Relaxed structures: HfFe2

The amount of Ta in HfFe2 was varied, by putting it in place of one Hf atom in cells of 48, 24 and 12 atoms. In each cell the atoms and the lattice relaxed.

HfFe2 (Fd-3m), spin-polarized, relaxed in r2SCAN (our DFT code):
{"group": "Fd-3m", "origin": 2, "cell": {"a": 7.029}, "sites": [["Fe", "16c", 0, 0, 0], ["Hf", "8b", 0.125, 0.125, 0.625]]}

HfFe2 (Fd-3m), spin-polarized, relaxed in optB86b-vdW (VASP):
{"group": "Fd-3m", "origin": 2, "cell": {"a": 6.915}, "sites": [["Fe", "16c", 0, 0, 0], ["Hf", "8b", 0.125, 0.125, 0.625]]}

HfFe2 (Fd-3m), spin-polarized, relaxed in SCAN (VASP):
{"group": "Fd-3m", "origin": 2, "cell": {"a": 6.946}, "sites": [["Fe", "16c", 0, 0, 0], ["Hf", "8b", 0.125, 0.125, 0.625]]}

HfFe2 (Fd-3m), spin-polarized, relaxed in HSE06 (our DFT code):
{"group": "Fd-3m", "origin": 2, "cell": {"a": 7.152}, "sites": [["Fe", "16c", 0, 0, 0], ["Hf", "8b", 0.125, 0.125, 0.625]]}

Ta substituting for Hf in HfFe2 (Fd-3m), 6.25% Ta, spin-polarized, relaxed in r2SCAN (our DFT code):
{"group": "F-43m", "cell": {"a": 14.041}, "sites": [["Fe", "16e", 0.1873, 0.1873, 0.1873], ["Fe", "16e", 0.1876, 0.1876, 0.6876], ["Fe", "48h", 0.0621, 0.0621, 0.1866], ["Fe", "48h", 0.0625, 0.0625, 0.6877], ["Hf", "4b", 0, 0, 0.5], ["Hf", "16e", 0.1242, 0.1242, 0.8758], ["Hf", "16e", 0.1251, 0.1251, 0.3749], ["Hf", "24g", 0.0001, 0.25, 0.75], ["Ta", "4a", 0, 0, 0]]}

Ta substituting for Hf in HfFe2 (Fd-3m), 6.25% Ta, spin-polarized, relaxed in PBEsol (our DFT code):
{"group": "F-43m", "cell": {"a": 13.745}, "sites": [["Fe", "16e", 0.1873, 0.1873, 0.1873], ["Fe", "16e", 0.1875, 0.1875, 0.6875], ["Fe", "48h", 0.062, 0.062, 0.1864], ["Fe", "48h", 0.0625, 0.0625, 0.6877], ["Hf", "4b", 0, 0, 0.5], ["Hf", "16e", 0.1243, 0.1243, 0.8757], ["Hf", "16e", 0.1251, 0.1251, 0.3749], ["Hf", "24g", 0, 0.25, 0.25], ["Ta", "4a", 0, 0, 0]]}

Ta substituting for Hf in HfFe2 (Fd-3m), 12.5% Ta, spin-polarized, relaxed in r2SCAN (our DFT code):
{"group": "P-43m", "cell": {"a": 7.005}, "sites": [["Fe", "4e", 0.3747, 0.3747, 0.6253], ["Fe", "12i", 0.1242, 0.1242, 0.6265], ["Hf", "3c", 0, 0.5, 0.5], ["Hf", "4e", 0.2486, 0.2486, 0.2486], ["Ta", "1a", 0, 0, 0]]}

Ta substituting for Hf in HfFe2 (Fd-3m), 12.5% Ta, spin-polarized, relaxed in PBEsol (our DFT code):
{"group": "P-43m", "cell": {"a": 6.865}, "sites": [["Fe", "4e", 0.3747, 0.3747, 0.6253], ["Fe", "12i", 0.1241, 0.1241, 0.6268], ["Hf", "3c", 0, 0.5, 0.5], ["Hf", "4e", 0.2488, 0.2488, 0.2488], ["Ta", "1a", 0, 0, 0]]}

Ta substituting for Hf in HfFe2 (Fd-3m), 25% Ta, spin-polarized, relaxed in r2SCAN (our DFT code):
{"group": "P-4m2", "cell": {"a": 4.938, "c": 6.986}, "sites": [["Fe", "4j", 0, 0.249, 0.3732], ["Fe", "4k", 0.2487, 0.5, 0.1233], ["Hf", "1c", 0.5, 0.5, 0.5], ["Hf", "2g", 0, 0.5, 0.7529], ["Ta", "1a", 0, 0, 0]]}

Ta substituting for Hf in HfFe2 (Fd-3m), 25% Ta, spin-polarized, relaxed in PBEsol (our DFT code):
{"group": "P-4m2", "cell": {"a": 4.839, "c": 6.849}, "sites": [["Fe", "4j", 0, 0.2487, 0.3727], ["Fe", "4k", 0.2482, 0.5, 0.1231], ["Hf", "1c", 0.5, 0.5, 0.5], ["Hf", "2g", 0, 0.5, 0.7524], ["Ta", "1a", 0, 0, 0]]}

Ta substituting for Hf in HfFe2 (Fd-3m), 25% Ta, spin-polarized, relaxed in optB86b-vdW (VASP):
{"group": "P-4m2", "cell": {"a": 4.861, "c": 6.882}, "sites": [["Fe", "4j", 0, 0.2488, 0.3728], ["Fe", "4k", 0.2483, 0.5, 0.1232], ["Hf", "1c", 0.5, 0.5, 0.5], ["Hf", "2g", 0, 0.5, 0.7527], ["Ta", "1a", 0, 0, 0]]}

Ta substituting for Hf in HfFe2 (Fd-3m), 25% Ta, spin-polarized, relaxed in SCAN (VASP):
{"group": "P-4m2", "cell": {"a": 4.887, "c": 6.896}, "sites": [["Fe", "4j", 0, 0.2489, 0.3724], ["Fe", "4k", 0.2488, 0.5, 0.1229], ["Hf", "1c", 0.5, 0.5, 0.5], ["Hf", "2g", 0, 0.5, 0.7519], ["Ta", "1a", 0, 0, 0]]}

Ta substituting for Hf in HfFe2 (Fd-3m), 25% Ta, spin-polarized, relaxed in HSE06 (our DFT code):
{"group": "P-4m2", "cell": {"a": 5.032, "c": 7.12}, "sites": [["Fe", "4j", 0, 0.249, 0.3741], ["Fe", "4k", 0.2494, 0.5, 0.124], ["Hf", "1c", 0.5, 0.5, 0.5], ["Hf", "2g", 0, 0.5, 0.755], ["Ta", "1a", 0, 0, 0]]}
